Crystal record: Mg4La2IrRh (Amm2)

The starting structure is a calculated one from the Open Quantum Materials Database.

How was it computed?
We optimised the atoms and lattice with plane-wave r2SCAN in our DFT code, keeping the symmetry. We then ran the hybrid HSE06 (our DFT code) on the result. For comparison we relaxed it with PBEsol (our DFT code).

Computing times, on virtual CPUs of a shared Intel Xeon server
Method | k-points | One run
r2SCAN (our DFT code) | 4×9×9 | 2.4 min on 1 CPU
r2SCAN (VASP) | 4×9×9 | not given
PBEsol (our DFT code) | 4×9×9 | 83 s on 1 CPU
TM (VASP) | 4×9×9 | not given
r2SCAN+SOC (our DFT code) | 4×9×9 | 2.6 min on 2 CPUs
HSE06 (our DFT code) | 4×9×9 | 87 s on 8 CPUs
HSE12s (our DFT code) | 4×9×9 | 1.7 min on 8 CPUs
One run is the wall time to compute the 8-atom cell from scratch, at fixed geometry with those k-points, plus any analysis of its bands, orbitals and charges, which differs between methods.

HSE06 tends to make a metal's bands too wide and its moments too large, so a GGA is often nearer to measurement. The density of states is a broadened average over interpolated bands, and can be 20% or more from the value at the Fermi level itself.

Where are the atoms?
The crystal is orthorhombic (Amm2). Its primitive cell in JSON:
{"lattice_angstrom": [[8.4076, 0.0, 0.0], [0.0, -2.1204, -5.1452], [0.0, 2.1204, -5.1452]], "species": ["Mg", "Mg", "Mg", "Mg", "Rh", "La", "La", "Ir"], "fractional": [[0.1951, 0.2805, 0.2805], [0.8049, 0.2805, 0.2805], [0.3058, 0.5973, 0.5973], [0.6942, 0.5973, 0.5973], [0.0, 0.723, 0.723], [0.0, 0.9966, 0.9966], [0.5, 0.8764, 0.8764], [0.5, 0.165, 0.165]]}

What does the calculation predict?
Formation energy (eV/atom): r2SCAN gives −0.487, PBEsol gives −0.422
Volume per atom (Å³): r2SCAN gives 22.93, PBEsol gives 22.33
Bulk modulus (GPa): PBEsol gives 63
Density of states at E_F (states/eV per atom): r2SCAN gives 0.65, HSE06 gives 0.54, PBEsol gives 0.67

It has no band gap in r2SCAN. It has none in HSE06 or HSE12s either. Local-orbital optB88-vdW in the program CP2K has no result, as it failed a test of convergence.

What is known of its stability?
At 0 K, PBEsol finds no imaginary vibration at the zone centre, though the machine-learned potential PET-OMAD-S finds it unstable, with imaginary vibration in a supercell of 64 atoms (down to 146i cm⁻¹).